Monoclinic La6SbPSe4 from first principles

La6SbPSe4 was derived from La3AsSe2 (P-3m1) by replacing 50% of the As by P in an ordered pattern, then replacing As by Sb.

How was it computed?
We optimised the atoms and lattice with plane-wave r2SCAN, keeping the symmetry. For comparison we relaxed it with the hybrid HSE06 and PBEsol.

Computing times, on virtual CPUs of a shared Intel Xeon server
Method | k-points | One run
r2SCAN | 7×5×7 | 2.4 min on 4 CPUs
PBEsol | 7×5×7 | 2.7 min on 2 CPUs
r2SCAN+D4 | 7×5×7 | 4.8 min on 4 CPUs
HSE06 | 7×5×7 | 2.7 min on 16 CPUs
One run is the wall time to compute the 12-atom cell from scratch, at fixed geometry with those k-points, plus any analysis of its bands, orbitals and charges, which differs between methods.

The formation energy's elemental references include orthorhombic P. HSE06 tends to make a metal's bands too wide and its moments too large, so a GGA is often nearer to measurement. The density of states is a broadened average over interpolated bands, and can be 20% or more from the value at the Fermi level itself. The k-mesh alone can make changes of about 3% in the density of states, so its trend here is hardly resolved.

Where are the atoms?
The crystal is monoclinic (C2/m). Its primitive cell in extended XYZ format, in Å:
12
Lattice="-4.3637 0 0 0 7.6156 0.0152 2.1819 -3.8293 -10.6636" pbc="T T T"
P -2.182 3.797 -5.32
Sb 0 -0.011 -5.328
Se -2.182 6.331 -1.764
Se 0 2.549 -1.689
Se 0 -2.57 -8.967
Se -2.182 1.263 -8.877
La 0 7.6 -0.003
La 0 -0.006 -10.638
La -2.182 -1.411 -7.141
La 0 2.639 -7.041
La 0 4.955 -3.6
La -2.182 1.389 -3.515

What does the calculation predict?
Property | Method and value
Formation energy (eV/atom) | r2SCAN gives −2.079, HSE06 gives −2.038, PBEsol gives −1.832
Volume per atom (Å³) | r2SCAN gives 29.51, HSE06 gives 29.11, PBEsol gives 28.22
Bulk modulus (GPa) | PBEsol gives 72
Density of states within 0.4 eV of E_F (states/eV per atom) | r2SCAN gives 0.49, HSE06 gives 0.38, PBEsol gives 0.49

It has no band gap in r2SCAN. It has none in HSE06 either.

What is known of its stability?
At 0 K, r2SCAN finds no imaginary vibration at the zone centre.